Tetragonal BaHfSe3 from first principles

This crystal was modelled from BaZrO3 (I4/mcm) by replacing O by Se, then replacing Zr by Hf.

How was it computed?
r2SCAN: meta-GGA DFT (VASP), gave the structure
HSE06: hybrid DFT (VASP), at the r2SCAN geometry
PBEsol: plane-wave DFT (VASP), relaxed for itself
PET-MAD-S 1.6: machine-learned potential, relaxed for itself

Computing times, on virtual CPUs of a shared Intel Xeon server
Method | k-points | One run
r2SCAN (VASP) | 6×6×6 | not given
r2SCAN (GPAW) | 6×6×6 | 5.7 min on 6 CPUs
PBEsol (VASP) | 6×6×6 | not given
r2SCAN+rVV10 (VASP) | 6×6×6 | not given
MS-PBEl (VASP) | 6×6×6 | not given
RS-DDH (VASP) | 3×3×3 | not given
HSE06 (VASP) | 6×6×6 | not given
PET-MAD-S 1.6 | n/a | under 1 s on 1 CPU
One run is the wall time to compute the 10-atom cell from scratch, at fixed geometry with those k-points, plus any analysis of its bands, orbitals and charges, which differs between methods. HSE06 (VASP) takes its exact exchange from every second k-point along each axis. One run of RS-DDH (VASP) leaves out the run for its permittivity.

Where are the atoms?
{"space_group": "I4/mcm (No. 140)", "abc_angstrom": [7.225, 7.225, 10.669], "angles": [90, 90, 90], "sites": [["Se", "4a", 0, 0, 0.25], ["Se", "8h", 0.309, 0.191, 0], ["Hf", "4c", 0, 0, 0], ["Ba", "4b", 0, 0.5, 0.25]]}

Ba has 8 Se at 3.31 to 3.61 Å; Hf has 6 Se at 2.62 to 2.67 Å.

What is known of its stability?
At 0 K, PET-MAD-S 1.6 finds a vibration that is very soft or unstable.

What does the calculation predict?
Property | Method and value
Band gap (eV) | r2SCAN gives 1.26, HSE06 gives 1.63, PBEsol gives 0.77
Formation energy (eV/atom) | r2SCAN gives −1.898, PBEsol gives −1.639, PET-MAD-S 1.6 gives −1.904
Volume per atom (Å³) | r2SCAN gives 27.85, PBEsol gives 26.96, PET-MAD-S 1.6 gives 27.92
Bulk modulus (GPa) | PET-MAD-S 1.6 gives 64
Harmonic-mean electron mass (m_e) | r2SCAN gives 0.323

In r2SCAN the gap is nearly direct; the valence edge is mainly Se p; the conduction edge is mainly Hf d.